Relaxed structures from a DFT study of Co on Al's site in AlP (F-43m)

They can include metastable forms, forms that only their symmetry keeps from distorting, and reference structures, such as a clean host or a free molecule. Many lattices were held, and may come from another functional.

A supercell with the defect (31 Al, 1 Co and 32 P atoms, charge -1, net moment 3 μB), relaxed in r2SCAN:
64
Lattice="0 10.945 0 -10.945 0 0 0 0 10.945" pbc="T T T"
Al -5.472 0 0
Co 0 0.001 -0.001
Al -8.23 2.715 0.02
Al -5.472 5.473 0
Al 0 5.473 0
Al -2.714 8.231 0.02
P -9.609 1.336 1.337
P -1.337 9.608 1.337
P -4.1 1.367 1.368
P -6.843 4.102 1.366
P -1.368 4.099 1.368
P -9.578 6.845 1.368
P -4.103 6.842 1.366
P -6.846 9.577 1.368
Al -8.23 0.021 2.714
Al -10.924 2.715 2.714
Al -5.472 2.732 2.731
Al -8.213 5.473 2.731
Al -2.731 5.473 2.731
Al -5.472 8.214 2.731
Al -0.02 8.231 2.714
Al -2.714 10.925 2.714
P -6.843 1.365 4.103
P -1.368 1.367 4.1
P -9.58 4.102 4.103
P -4.104 4.103 4.104
P -6.842 6.841 4.104
P -1.366 6.842 4.103
P -9.578 9.577 4.1
P -4.103 9.579 4.103
Al -5.472 0 5.472
Al 0 0 5.472
Al -8.213 2.732 5.472
Al -2.731 2.732 5.472
Al -5.472 5.473 5.472
Al 0 5.473 5.472
Al -8.213 8.214 5.472
Al -2.731 8.214 5.472
P -9.578 1.367 6.846
P -4.103 1.365 6.843
P -6.842 4.103 6.842
P -1.366 4.102 6.843
P -9.58 6.842 6.843
P -4.104 6.841 6.842
P -6.843 9.579 6.843
P -1.368 9.577 6.846
Al -2.714 0.021 8.23
Al -5.472 2.732 8.213
Al -0.02 2.715 8.23
Al -8.213 5.473 8.213
Al -2.731 5.473 8.213
Al -10.924 8.231 8.23
Al -5.472 8.214 8.213
Al -8.23 10.925 8.23
P -1.337 1.336 9.609
P -6.846 1.367 9.578
P -9.578 4.099 9.578
P -4.103 4.102 9.58
P -6.843 6.842 9.58
P -1.368 6.845 9.578
P -9.609 9.608 9.609
P -4.1 9.577 9.578
Al -2.714 2.715 10.924
Al -8.23 8.231 10.924

A supercell with the defect (107 Al, 1 Co and 108 P atoms, charge -1, net moment 3 μB), relaxed in r2SCAN:
216
Lattice="0 16.4175 0 -16.4175 0 0 0 0 16.4175" pbc="T T T"
Al -10.956 0 0
Al -5.461 0 0
Co 0.001 0.001 -0.001
Al -13.706 2.711 0.022
Al -8.209 2.734 0
Al -10.949 5.469 0.002
Al 0 5.461 0
Al -13.683 8.209 0
Al -8.209 8.209 0
Al -2.734 8.209 0
Al -10.948 10.949 -0.002
Al -5.469 10.949 0.002
Al 0 10.957 0
Al -8.209 13.684 0
Al -2.711 13.707 0.021
P -15.082 1.335 1.336
P -1.335 15.083 1.335
P -9.579 1.367 1.368
P -4.097 1.367 1.367
P -12.316 4.102 1.365
P -6.84 4.103 1.369
P -1.367 4.096 1.367
P -15.05 6.839 1.368
P -9.577 6.84 1.368
P -4.103 6.84 1.369
P -12.314 9.578 1.369
P -6.84 9.577 1.368
P -1.367 9.579 1.367
P -15.05 12.321 1.367
P -9.578 12.314 1.369
P -4.102 12.316 1.364
P -12.321 15.05 1.368
P -6.839 15.05 1.367
Al -13.706 0.021 2.711
Al -8.209 0 2.734
Al -16.396 2.711 2.711
Al -10.951 2.735 2.735
Al -5.464 2.73 2.729
Al -13.682 5.466 2.735
Al -8.208 5.471 2.735
Al -2.73 5.465 2.73
Al -10.947 8.209 2.735
Al -5.47 8.209 2.735
Al 0 8.209 2.734
Al -8.209 10.947 2.735
Al -13.688 10.953 2.73
Al -2.735 10.952 2.735
Al -10.953 13.688 2.73
Al -5.466 13.683 2.735
Al -0.021 13.707 2.711
Al -2.711 16.396 2.711
P -12.316 1.364 4.102
P -6.84 1.368 4.103
P -1.367 1.367 4.097
P -15.053 4.102 4.102
P -9.577 4.104 4.104
P -4.103 4.103 4.103
P -12.314 6.84 4.104
P -6.84 6.84 4.104
P -1.369 6.84 4.103
P -15.049 9.578 4.103
P -9.577 9.577 4.104
P -4.103 9.578 4.103
P -12.314 12.314 4.103
P -6.84 12.314 4.103
P -1.364 12.316 4.102
P -9.578 15.049 4.103
P -15.05 15.05 4.097
P -4.102 15.053 4.102
Al -10.948 0.002 5.469
Al 0 0 5.461
Al -13.682 2.735 5.466
Al -8.208 2.735 5.471
Al -2.73 2.73 5.464
Al -10.946 5.471 5.471
Al -5.47 5.47 5.47
Al 0.002 5.469 5.469
Al -13.683 8.209 5.471
Al -8.209 8.209 5.471
Al -2.735 8.209 5.47
Al -10.947 10.948 5.47
Al -5.471 10.946 5.471
Al -0.002 10.949 5.469
Al -13.688 13.688 5.464
Al -8.209 13.683 5.47
Al -2.735 13.683 5.466
Al -5.469 16.416 5.469
P -15.05 1.367 6.839
P -9.577 1.368 6.841
P -4.103 1.368 6.84
P -12.314 4.104 6.84
P -6.84 4.104 6.84
P -1.369 4.103 6.84
P -15.05 6.84 6.841
P -9.577 6.84 6.841
P -4.104 6.84 6.84
P -12.314 9.577 6.84
P -6.84 9.577 6.84
P -1.368 9.577 6.84
P -15.049 12.314 6.84
P -9.577 12.314 6.84
P -4.103 12.314 6.84
P -12.314 15.049 6.84
P -6.84 15.05 6.84
P -1.367 15.05 6.838
Al -13.683 0 8.209
Al -8.209 0 8.209
Al -2.734 0 8.209
Al -10.947 2.735 8.209
Al -5.471 2.735 8.208
Al 0 2.734 8.209
Al -13.683 5.471 8.209
Al -8.209 5.471 8.209
Al -2.735 5.471 8.208
Al -10.946 8.209 8.209
Al -5.471 8.209 8.209
Al 0 8.209 8.209
Al -13.683 10.947 8.208
Al -8.209 10.946 8.209
Al -2.735 10.947 8.209
Al -10.947 13.683 8.208
Al -5.47 13.683 8.209
Al 0 13.684 8.209
P -12.314 1.368 9.578
P -6.841 1.368 9.577
P -1.368 1.367 9.579
P -15.049 4.103 9.578
P -9.577 4.104 9.577
P -4.104 4.104 9.577
P -12.314 6.84 9.577
P -6.841 6.84 9.577
P -1.368 6.84 9.577
P -15.05 9.577 9.577
P -9.577 9.577 9.577
P -4.104 9.577 9.577
P -12.314 12.314 9.577
P -6.84 12.314 9.577
P -1.369 12.314 9.578
P -15.05 15.05 9.579
P -9.577 15.05 9.577
P -4.103 15.049 9.578
Al -5.469 0.002 10.948
Al -8.209 2.735 10.947
Al -10.948 5.47 10.948
Al -5.471 5.471 10.946
Al -0.002 5.469 10.949
Al -13.683 8.208 10.947
Al -8.209 8.209 10.946
Al -2.735 8.209 10.947
Al -10.946 10.946 10.946
Al -5.47 10.948 10.947
Al 0.002 10.949 10.948
Al -8.208 13.683 10.947
Al -10.949 16.416 10.949
Al 0 0 10.956
Al -13.688 2.729 10.953
Al -2.735 2.735 10.951
Al -13.682 13.682 10.951
Al -2.73 13.688 10.953
P -15.051 1.367 12.321
P -9.578 1.368 12.314
P -4.102 1.364 12.316
P -12.315 4.103 12.315
P -6.84 4.104 12.314
P -1.365 4.102 12.316
P -15.049 6.839 12.314
P -9.577 6.84 12.314
P -4.104 6.84 12.314
P -12.314 9.577 12.314
P -6.84 9.577 12.314
P -1.369 9.578 12.314
P -15.053 12.315 12.316
P -9.578 12.314 12.314
P -4.103 12.314 12.314
P -6.84 15.049 12.314
P -12.316 15.053 12.316
P -1.367 15.05 12.321
Al -8.209 0 13.683
Al -2.711 0.021 13.706
Al -10.953 2.729 13.688
Al -5.466 2.735 13.682
Al -0.022 2.711 13.706
Al -13.688 5.464 13.688
Al -8.209 5.471 13.683
Al -2.735 5.466 13.682
Al -10.947 8.208 13.683
Al -5.471 8.209 13.683
Al 0 8.209 13.683
Al -8.208 10.947 13.683
Al -13.682 10.951 13.682
Al -2.73 10.953 13.688
Al -16.396 13.706 13.706
Al -10.951 13.682 13.682
Al -5.464 13.688 13.688
Al -13.706 16.396 13.706
P -9.578 4.103 15.049
P -12.314 6.839 15.049
P -6.841 6.84 15.05
P -9.577 9.577 15.05
P -4.103 9.578 15.049
P -6.84 12.314 15.049
P -1.336 1.335 15.082
P -12.321 1.367 15.051
P -6.839 1.367 15.05
P -15.051 4.096 15.051
P -4.102 4.102 15.053
P -1.368 6.839 15.05
P -15.05 9.579 15.05
P -12.316 12.315 15.053
P -1.367 12.321 15.05
P -9.579 15.05 15.05
P -15.082 15.082 15.082
P -4.097 15.05 15.05
Al -2.711 2.711 16.396
Al -5.469 5.469 16.416
Al -13.706 13.706 16.396

A supercell with the defect (31 Al, 1 Co and 32 P atoms, charge -1, net moment 3 μB), relaxed in HSE06 with r2SCAN's correction to the forces for the k-mesh:
64
Lattice="0 10.9393 0 -10.9393 0 0 0 0 10.9393" pbc="T T T"
Al -5.469 0 0
Co -0.001 0 0
Al -8.22 2.72 0.021
Al 0 5.47 0
Al -2.72 8.22 0.021
P -9.583 1.356 1.357
P -4.098 1.367 1.367
P -6.836 4.104 1.366
P -1.367 4.096 1.367
P -9.573 6.842 1.367
P -4.105 6.834 1.367
P -6.843 9.572 1.367
P -1.359 9.58 1.359
Al -8.22 0.023 2.719
Al -10.916 2.72 2.719
Al -5.468 2.731 2.73
Al -8.208 5.471 2.73
Al -2.73 5.469 2.73
Al -5.47 8.209 2.73
Al -0.021 8.22 2.72
Al -2.72 10.919 2.72
P -6.836 1.365 4.104
P -1.367 1.367 4.098
P -9.574 4.104 4.104
P -4.102 4.101 4.102
P -6.838 6.837 4.102
P -1.367 6.834 4.105
P -9.573 9.572 4.098
P -4.105 9.573 4.105
Al -5.469 0.002 5.469
Al 0 0 5.469
Al -8.208 2.732 5.47
Al -2.73 2.732 5.468
Al -10.938 5.47 5.469
Al -5.469 5.47 5.469
Al -8.208 8.209 5.468
Al -2.73 8.209 5.47
P -9.573 1.367 6.842
P -4.104 1.365 6.836
P -6.838 4.101 6.838
P -1.366 4.104 6.836
P -9.574 6.835 6.836
P -4.102 6.837 6.839
P -6.836 9.573 6.836
P -1.367 9.572 6.843
Al -2.719 0.023 8.22
Al -5.47 2.732 8.208
Al -0.021 2.72 8.22
Al -8.208 5.47 8.208
Al -2.73 5.471 8.208
Al -10.917 8.221 8.22
Al -5.468 8.209 8.208
Al -8.22 10.919 8.22
P -6.842 1.367 9.573
P -1.357 1.356 9.583
P -9.573 4.097 9.573
P -4.104 4.104 9.574
P -6.836 6.835 9.574
P -1.367 6.842 9.573
P -9.583 9.582 9.583
P -4.098 9.572 9.573
Al -2.719 2.72 10.916
Al -5.469 5.47 10.938
Al -8.22 8.221 10.916

A supercell with the defect (31 Al, 1 Co and 32 P atoms, charge -1, net moment 3 μB), relaxed in PBEsol with r2SCAN's correction to the forces for the k-mesh:
64
Lattice="0 10.9427 0 -10.9427 0 0 0 0 10.9427" pbc="T T T"
Al -5.471 0.001 -0.001
Al -8.238 2.704 0.022
Al -5.471 5.472 0.002
Al 0.001 5.472 -0.001
Al -2.702 8.241 0.019
P -9.642 1.301 1.304
P -1.299 9.644 1.299
P -4.097 1.367 1.367
P -6.846 4.097 1.365
P -1.367 4.097 1.367
P -9.576 6.845 1.367
P -4.096 6.846 1.363
P -6.846 9.576 1.367
Al -8.237 0.021 2.704
Al -10.921 2.706 2.704
Al -5.471 2.731 2.731
Al -8.212 5.472 2.731
Al -2.73 5.473 2.73
Al -5.47 8.213 2.73
Al -0.019 8.24 2.702
Al -2.702 10.923 2.702
P -6.846 1.363 4.099
P -1.367 1.366 4.097
P -9.58 4.097 4.099
P -4.102 4.102 4.102
P -6.84 6.84 4.102
P -1.363 6.846 4.096
P -9.576 9.576 4.097
P -4.096 9.58 4.096
Al 0.001 0.001 5.471
Al -8.212 2.73 5.472
Al -2.731 2.731 5.471
Al -5.471 5.472 5.471
Al -0.002 5.472 5.471
Al -8.212 8.212 5.471
Al -2.73 8.213 5.47
Al -5.471 10.941 5.471
P -9.577 1.365 6.848
P -4.099 1.363 6.846
P -6.841 4.102 6.841
P -1.365 4.097 6.846
P -9.58 6.843 6.846
P -4.102 6.84 6.84
P -6.846 9.578 6.846
P -1.367 9.576 6.846
Al -2.704 0.021 8.237
Al -5.472 2.73 8.212
Al -0.022 2.704 8.238
Al -8.212 5.47 8.212
Al -2.731 5.472 8.212
Al -10.922 8.239 8.237
Al -5.471 8.212 8.212
Al -8.238 10.921 8.238
P -1.304 1.301 9.642
P -6.848 1.365 9.577
P -9.577 4.095 9.577
P -4.099 4.097 9.58
P -6.846 6.843 9.58
P -1.367 6.845 9.576
P -9.642 9.639 9.642
P -4.097 9.576 9.576
Co -10.941 0.002 10.941
Al -2.704 2.706 10.921
Al -8.237 8.239 10.922
